Relaxed structures: Al3AsSb2

One point defect at a time was put into strained Al3AsSb2: Sb vacancy; Al-on-Sb antisite. The perfect cell has 30 atoms. Its lattice was held, and the atoms relaxed.

Al3AsSb2 (Cm), under -1% of biaxial strain in the (001) plane, relaxed in PBE (VASP):
{"group": "Cm", "cell": {"a": 7.444, "b": 12.735, "c": 4.249, "beta": 124.8}, "sites": [["Al", "2a", 0.477, 0.5, 0.9771], ["Al", "4b", 0.0118, 0.3428, 0.0118], ["As", "2a", 0.2522, 0.5, 0.2522], ["Sb", "4b", 0.2486, 0.1652, 0.2485]]}

A neutral Sb vacancy in Al3AsSb2 (Cm), under -1% of biaxial strain in the (001) plane, 30-atom cell, spin-polarized, relaxed in PBE (VASP):
29
Lattice="-6.3677 6.3733 3.0563 -6.3677 -6.3733 -3.0563 0 -8.4978 6.1126" pbc="T T T"
Al -6.332 -6.336 -2.934
As -6.381 -8.426 -1.528
As -6.387 -4.259 -1.513
Al -4.35 -4.224 -0.059
Al -8.346 -4.901 -0.028
Al -8.363 -0.195 -0.028
Sb -4.338 -6.377 1.532
Sb -8.455 -2.479 1.481
Sb -8.464 2.033 1.536
Sb -4.228 -2.059 1.567
Sb -4.218 2.109 1.572
Al -10.703 -2.14 2.945
Al -10.7 -6.384 3.037
Al -2.014 -6.211 2.999
Al -1.978 -1.42 3.034
Al -6.443 -10.641 3.181
Al -6.523 -6.389 3.169
Al -6.379 -2.158 3.183
Al -6.366 2.155 3.212
As -6.418 -8.518 4.542
Sb -2.091 -3.907 4.474
Sb -10.587 -8.546 4.568
Sb -2.111 -8.408 4.592
As -6.371 -4.284 4.586
Sb -10.623 -4.25 4.611
As -6.331 0.002 4.57
Al -4.411 -8.466 6.022
Al -4.286 -4.285 5.996
Al -8.363 -4.252 6.082

A neutral Al-on-Sb antisite in Al3AsSb2 (Cm), under -1% of biaxial strain in the (001) plane, 30-atom cell, spin-polarized, relaxed in PBE (VASP):
30
Lattice="-6.3677 6.3733 3.0563 -6.3677 -6.3733 -3.0563 0 -8.4978 6.1126" pbc="T T T"
Al -6.356 -6.377 -2.934
As -6.363 -4.255 -1.574
Al -8.354 -4.417 -0.109
Al -4.375 -4.262 -0.079
Sb -4.318 -6.374 1.55
Sb -8.469 -2.252 1.537
Sb -4.268 -2.135 1.537
Sb -8.473 2.103 1.542
Sb -4.25 2.112 1.527
Al -8.476 -6.404 1.627
Al -1.98 -1.929 2.923
Al -10.685 -6.354 2.956
Al -2.025 -6.315 2.979
Al -10.733 -2.135 2.987
Al -6.386 -10.598 3.202
Al -6.462 -6.357 3.226
Al -6.367 -2.135 3.214
Al -6.36 2.11 3.188
As -6.341 4.242 4.534
Sb -10.608 -8.479 4.601
As -6.375 -8.5 4.59
Sb -2.108 -8.469 4.588
Sb -10.643 -4.258 4.608
As -6.345 -4.244 4.607
Sb -2.1 -4.13 4.565
As -6.374 0.002 4.576
Al -4.369 -8.511 6.037
Al -8.371 -4.245 6.041
Al -4.331 -4.22 6.05
Al -8.367 -8.555 6.064
